Relaxed structures: BiSb3Se2Te4

In BiSb3Se2Te4, one Se atom in 6 (site 2 of 2) was replaced by Cl or Br. All runs used one cell of 30 atoms, in which the atoms and the lattice relaxed.

BiSb3Se2Te4 (P1), relaxed in PBE+D3(BJ) (VASP):
30
Lattice="7.3096 -4.2124 0.013 -2.4234 4.2035 9.8133 -7.3125 -8.4298 -0.0002" pbc="T T T"
Te 0.037 -8.429 0.107
Te -3.69 -6.323 0.142
Te 0.038 -4.215 0.102
Te 3.622 -2.107 0.146
Te 0.039 -0.001 0.098
Te 3.621 -6.321 0.151
Sb -1.23 -10.538 2.027
Sb -1.229 -6.324 2.022
Sb -1.228 -2.11 2.018
Sb -4.873 -8.431 2.136
Sb -4.872 -4.217 2.132
Sb 2.438 -4.215 2.141
Se -2.432 -8.431 3.514
Se -2.431 -4.217 3.51
Se 4.879 -4.215 3.518
Se -6.097 -6.324 3.567
Se 1.213 -6.323 3.576
Se 1.214 -2.109 3.572
Te -3.597 -6.33 6.061
Te -7.342 -4.224 6.072
Te -0.032 -4.222 6.081
Te -3.596 -2.116 6.057
Te 3.714 -2.115 6.066
Te -0.031 -0.008 6.077
Sb -1.224 -6.328 7.809
Sb -1.223 -2.113 7.804
Sb -1.222 2.101 7.8
Bi -4.852 -4.222 7.875
Bi -4.851 -0.008 7.871
Bi 2.46 -0.006 7.879

Cl substituting for Se (site 2 of 2) in BiSb3Se2Te4 (P1), 1 in 6, relaxed in PBE+D3(BJ) (VASP):
30
Lattice="7.4951 -4.3193 0.0083 -2.5748 4.1658 9.7 -7.3164 -8.3304 0.1023" pbc="T T T"
Te 0.023 -0.004 0.1
Te 0.15 -8.427 0.184
Te 3.792 -6.35 0.227
Te -3.66 -6.27 0.219
Te 0.1 -4.203 0.17
Te 3.716 -2.179 0.2
Sb -1.206 -10.559 2.066
Sb -4.808 -8.487 2.138
Sb -1.169 -6.318 2.069
Sb -4.814 -4.014 2.091
Sb -1.184 -2.093 2.061
Sb 2.495 -4.291 2.214
Se -2.385 -8.45 3.545
Se 5.003 -4.298 3.519
Se -2.414 -4.175 3.522
Se 1.323 -6.362 3.615
Cl -6.119 -6.277 3.552
Se 1.267 -2.155 3.581
Te 3.766 -2.255 5.967
Te -3.658 -2.114 6.046
Te -0.086 -0.066 6.031
Te -3.584 -6.31 6.053
Te -0.018 -4.271 6.084
Te -7.452 -4.168 6.099
Bi 2.495 -0.11 7.649
Sb -1.349 2.052 7.676
Sb -1.193 -6.379 7.81
Bi -4.915 -4.206 7.845
Sb -1.271 -2.174 7.788
Bi -4.986 -0.032 7.823

Br substituting for Se (site 2 of 2) in BiSb3Se2Te4 (P1), 1 in 6, relaxed in PBE+D3(BJ) (VASP):
30
Lattice="7.5039 -4.3211 0.0055 -2.579 4.1723 9.7389 -7.3323 -8.3457 0.1021" pbc="T T T"
Te 0.02 -0.008 0.088
Te 0.138 -8.432 0.197
Te -3.656 -6.28 0.225
Te 3.808 -6.343 0.202
Te 0.09 -4.212 0.168
Te 3.705 -2.198 0.156
Sb -1.246 -10.581 2.04
Sb -4.809 -8.531 2.117
Sb 2.696 -8.316 2.082
Sb -1.172 -6.325 2.074
Sb -1.188 -2.098 2.061
Sb 2.496 -4.298 2.202
Se -2.401 -8.477 3.534
Se 4.998 -4.302 3.51
Se -2.419 -4.167 3.522
Se 1.335 -6.361 3.612
Se 1.271 -2.165 3.573
Br -6.143 -6.275 3.677
Te 3.766 -2.262 5.985
Te -3.559 -6.314 6.099
Te -0.025 -4.278 6.125
Te -3.665 -2.12 6.081
Te -0.1 -0.082 6.071
Te -7.482 -4.151 6.158
Bi 2.504 -0.108 7.664
Sb -1.364 2.056 7.705
Sb -1.277 -2.18 7.83
Sb -1.194 -6.376 7.88
Bi -4.924 -4.211 7.879
Bi -4.996 -0.033 7.855
